Tetragonal Sr2MnVO6 from first principles

This crystal was derived from Sr2MnFeO6 (P4/mmm; itself made from SrFeO3 by substitution) by replacing Fe by V.

VASP relaxed the cell in PBEsol, with PBE PAW potentials (O, V_sv, Mn_pv, Sr_sv), a 520 eV cutoff, Gaussian smearing of 0.1 eV. A copy was also relaxed with the machine-learned potential SevenNet-l3i5.

Computing times, on virtual CPUs of a shared server
Method | k-points | One run
PBEsol (VASP) | 8×8×4 | 3.1 min on 8 CPUs
SevenNet-l3i5 | n/a | under 1 s on 1 CPU
One run is the wall time to compute the 10-atom cell from scratch, at fixed geometry with those k-points, plus any analysis of its bands, orbitals and charges, which differs between methods.

A machine-learned potential finds that this structure, once disturbed, distorts and gains at least 28 meV per atom. PBEsol often misses the gap of magnetic compounds like this one. The formation energy's elemental references include antiferromagnetic fcc Mn. The spins were started parallel, and another order may lie lower.

The crystal is tetragonal (P4/mmm). Its primitive cell in JSON:
{"lattice_angstrom": [[-3.8245, 0.0, 0.0], [0.0, -3.8245, 0.0], [0.0, 0.0, 7.5307]], "species": ["O", "O", "O", "O", "O", "O", "Mn", "V", "Sr", "Sr"], "fractional": [[0.5, 0.5, 0.7518], [0.0, 0.5, 0.0], [0.5, 0.0, 0.0], [0.5, 0.5, 0.2482], [0.0, 0.5, 0.5], [0.5, 0.0, 0.5], [0.5, 0.5, 0.5], [0.5, 0.5, 0.0], [0.0, 0.0, 0.7415], [0.0, 0.0, 0.2585]]}

At 0 K, SevenNet-l3i5 finds it unstable, with imaginary vibration at the zone centre (down to 297i cm⁻¹).

Property | PBEsol | SevenNet-l3i5
Formation energy (eV/atom) | −2.660 | n/a
Spin moment per atom (μB) | 0.28 | n/a
Volume per atom (Å³) | 11.01 | 12.02
Bulk modulus (GPa) | n/a | 133

It has no band gap in PBEsol, and the states at the Fermi level are mainly V d and Mn d.